Relaxed structures: Mg6IrZn

The amount of Pt in Mg6IrZn was varied, by putting it in place of one Ir atom in cells of 72 and 40 atoms. In each cell the atoms and the lattice relaxed.

Mg6IrZn (I4/mmm), relaxed in PBEsol (VASP):
{"group": "I4/mmm", "cell": {"a": 4.533, "c": 14.48}, "sites": [["Ir", "2a", 0, 0, 0], ["Mg", "4e", 0, 0, 0.2432], ["Mg", "8g", 0, 0.5, 0.1043], ["Zn", "2b", 0, 0, 0.5]]}

Mg6IrZn (I4/mmm), relaxed in LDA (our DFT code):
{"group": "I4/mmm", "cell": {"a": 4.481, "c": 14.263}, "sites": [["Ir", "2a", 0, 0, 0], ["Mg", "4e", 0, 0, 0.243], ["Mg", "8g", 0, 0.5, 0.1044], ["Zn", "2b", 0, 0, 0.5]]}

Mg6IrZn (I4/mmm), relaxed in HSE06 (our DFT code):
{"group": "I4/mmm", "cell": {"a": 4.564, "c": 14.476}, "sites": [["Ir", "2a", 0, 0, 0], ["Mg", "4e", 0, 0, 0.242], ["Mg", "8g", 0, 0.5, 0.1042], ["Zn", "2b", 0, 0, 0.5]]}

Mg6IrZn (I4/mmm), relaxed in HSE12s (our DFT code):
{"group": "I4/mmm", "cell": {"a": 4.559, "c": 14.509}, "sites": [["Ir", "2a", 0, 0, 0], ["Mg", "4e", 0, 0, 0.2422], ["Mg", "8g", 0, 0.5, 0.1041], ["Zn", "2b", 0, 0, 0.5]]}

Pt substituting for Ir in Mg6IrZn (I4/mmm), 11.1% Pt, relaxed in r2SCAN (our DFT code):
{"group": "I4/mmm", "cell": {"a": 13.609, "c": 14.589}, "sites": [["Ir", "8h", 0.1676, 0.1676, 0.5], ["Ir", "8i", 0, 0.334, 0], ["Mg", "4e", 0, 0, 0.2456], ["Mg", "8g", 0, 0.5, 0.1048], ["Mg", "16m", 0.1663, 0.1663, 0.2559], ["Mg", "16n", 0, 0.167, 0.3967], ["Mg", "16n", 0, 0.1678, 0.1037], ["Mg", "16n", 0, 0.3333, 0.244], ["Mg", "32o", 0.1656, 0.3335, 0.3951], ["Pt", "2a", 0, 0, 0], ["Zn", "2b", 0, 0, 0.5], ["Zn", "8h", 0.1709, 0.1709, 0], ["Zn", "8j", 0, 0.3347, 0.5]]}

Pt substituting for Ir in Mg6IrZn (I4/mmm), 11.1% Pt, relaxed in PBEsol (VASP):
{"group": "I4/mmm", "cell": {"a": 13.563, "c": 14.598}, "sites": [["Ir", "8h", 0.1677, 0.1677, 0.5], ["Ir", "8i", 0, 0.3341, 0], ["Mg", "4e", 0, 0, 0.2459], ["Mg", "8g", 0, 0.5, 0.105], ["Mg", "16m", 0.1663, 0.1663, 0.2555], ["Mg", "16n", 0, 0.167, 0.3967], ["Mg", "16n", 0, 0.1678, 0.1036], ["Mg", "16n", 0, 0.3332, 0.2443], ["Mg", "32o", 0.1655, 0.3335, 0.3951], ["Pt", "2a", 0, 0, 0], ["Zn", "2b", 0, 0, 0.5], ["Zn", "8h", 0.1709, 0.1709, 0], ["Zn", "8j", 0, 0.335, 0.5]]}

Pt substituting for Ir in Mg6IrZn (I4/mmm), 11.1% Pt, relaxed in LDA (our DFT code):
{"group": "I4/mmm", "cell": {"a": 13.401, "c": 14.394}, "sites": [["Ir", "8h", 0.1677, 0.1677, 0.5], ["Ir", "8i", 0, 0.3342, 0], ["Mg", "4e", 0, 0, 0.2458], ["Mg", "8g", 0, 0.5, 0.1052], ["Mg", "16m", 0.1663, 0.1663, 0.2556], ["Mg", "16n", 0, 0.1671, 0.3966], ["Mg", "16n", 0, 0.1677, 0.1037], ["Mg", "16n", 0, 0.3332, 0.2441], ["Mg", "32o", 0.1655, 0.3335, 0.3949], ["Pt", "2a", 0, 0, 0], ["Zn", "2b", 0, 0, 0.5], ["Zn", "8h", 0.171, 0.171, 0], ["Zn", "8j", 0, 0.3351, 0.5]]}

Pt substituting for Ir in Mg6IrZn (I4/mmm), 11.1% Pt, relaxed in HSE06 (our DFT code):
{"group": "I4/mmm", "cell": {"a": 13.638, "c": 14.641}, "sites": [["Ir", "8h", 0.1677, 0.1677, 0.5], ["Ir", "8i", 0, 0.334, 0], ["Mg", "4e", 0, 0, 0.2451], ["Mg", "8g", 0, 0.5, 0.1048], ["Mg", "16m", 0.1663, 0.1663, 0.2563], ["Mg", "16n", 0, 0.167, 0.3967], ["Mg", "16n", 0, 0.1681, 0.1038], ["Mg", "16n", 0, 0.3334, 0.2436], ["Mg", "32o", 0.1654, 0.3334, 0.3951], ["Pt", "2a", 0, 0, 0], ["Zn", "2b", 0, 0, 0.5], ["Zn", "8h", 0.1713, 0.1713, 0], ["Zn", "8j", 0, 0.3348, 0.5]]}

Pt substituting for Ir in Mg6IrZn (I4/mmm), 11.1% Pt, relaxed in HSE12s (our DFT code):
{"group": "I4/mmm", "cell": {"a": 13.623, "c": 14.679}, "sites": [["Ir", "8h", 0.1678, 0.1678, 0.5], ["Ir", "8i", 0, 0.334, 0], ["Mg", "4e", 0, 0, 0.2453], ["Mg", "8g", 0, 0.5, 0.1046], ["Mg", "16m", 0.1663, 0.1663, 0.2561], ["Mg", "16n", 0, 0.1669, 0.3969], ["Mg", "16n", 0, 0.1682, 0.1036], ["Mg", "16n", 0, 0.3335, 0.2438], ["Mg", "32o", 0.1654, 0.3334, 0.3952], ["Pt", "2a", 0, 0, 0], ["Zn", "2b", 0, 0, 0.5], ["Zn", "8h", 0.1713, 0.1713, 0], ["Zn", "8j", 0, 0.3347, 0.5]]}

Pt substituting for Ir in Mg6IrZn (I4/mmm), 20% Pt, relaxed in r2SCAN (our DFT code):
{"group": "I4/m", "cell": {"a": 10.171, "c": 14.555}, "sites": [["Ir", "8h", 0.0974, 0.6984, 0.5], ["Mg", "4e", 0, 0, 0.2445], ["Mg", "8g", 0, 0.5, 0.1062], ["Mg", "16i", 0.099, 0.7014, 0.2557], ["Mg", "16i", 0.1011, 0.1988, 0.3963], ["Mg", "16i", 0.1021, 0.2011, 0.1032], ["Pt", "2a", 0, 0, 0], ["Zn", "2b", 0, 0, 0.5], ["Zn", "8h", 0.0994, 0.6918, 0]]}

Pt substituting for Ir in Mg6IrZn (I4/mmm), 20% Pt, relaxed in PBEsol (VASP):
{"group": "I4/m", "cell": {"a": 10.143, "c": 14.548}, "sites": [["Ir", "8h", 0.0966, 0.6978, 0.5], ["Mg", "4e", 0, 0, 0.2446], ["Mg", "8g", 0, 0.5, 0.1069], ["Mg", "16i", 0.099, 0.7016, 0.2555], ["Mg", "16i", 0.1015, 0.1986, 0.3964], ["Mg", "16i", 0.1025, 0.2009, 0.1031], ["Pt", "2a", 0, 0, 0], ["Zn", "2b", 0, 0, 0.5], ["Zn", "8h", 0.0985, 0.6912, 0]]}

Pt substituting for Ir in Mg6IrZn (I4/mmm), 20% Pt, relaxed in LDA (our DFT code):
{"group": "I4/m", "cell": {"a": 10.017, "c": 14.36}, "sites": [["Ir", "8h", 0.0957, 0.6959, 0.5], ["Mg", "4e", 0, 0, 0.2452], ["Mg", "8g", 0, 0.5, 0.1088], ["Mg", "16i", 0.0989, 0.7023, 0.2557], ["Mg", "16i", 0.1025, 0.199, 0.397], ["Mg", "16i", 0.1039, 0.1999, 0.1031], ["Pt", "2a", 0, 0, 0], ["Zn", "2b", 0, 0, 0.5], ["Zn", "8h", 0.0945, 0.6891, 0]]}

Pt substituting for Ir in Mg6IrZn (I4/mmm), 20% Pt, relaxed in HSE06 (our DFT code):
{"group": "I4/m", "cell": {"a": 10.201, "c": 14.594}, "sites": [["Ir", "8h", 0.0972, 0.6982, 0.5], ["Mg", "4e", 0, 0, 0.2438], ["Mg", "8g", 0, 0.5, 0.1065], ["Mg", "16i", 0.0988, 0.7017, 0.2561], ["Mg", "16i", 0.1011, 0.1987, 0.3965], ["Mg", "16i", 0.1024, 0.2015, 0.1032], ["Pt", "2a", 0, 0, 0], ["Zn", "2b", 0, 0, 0.5], ["Zn", "8h", 0.0992, 0.6911, 0]]}

Pt substituting for Ir in Mg6IrZn (I4/mmm), 20% Pt, relaxed in HSE12s (our DFT code):
{"group": "I4/m", "cell": {"a": 10.193, "c": 14.624}, "sites": [["Ir", "8h", 0.097, 0.6983, 0.5], ["Mg", "4e", 0, 0, 0.2439], ["Mg", "8g", 0, 0.5, 0.1064], ["Mg", "16i", 0.0988, 0.7017, 0.2559], ["Mg", "16i", 0.1011, 0.1985, 0.3966], ["Mg", "16i", 0.1025, 0.2018, 0.1031], ["Pt", "2a", 0, 0, 0], ["Zn", "2b", 0, 0, 0.5], ["Zn", "8h", 0.0995, 0.6909, 0]]}
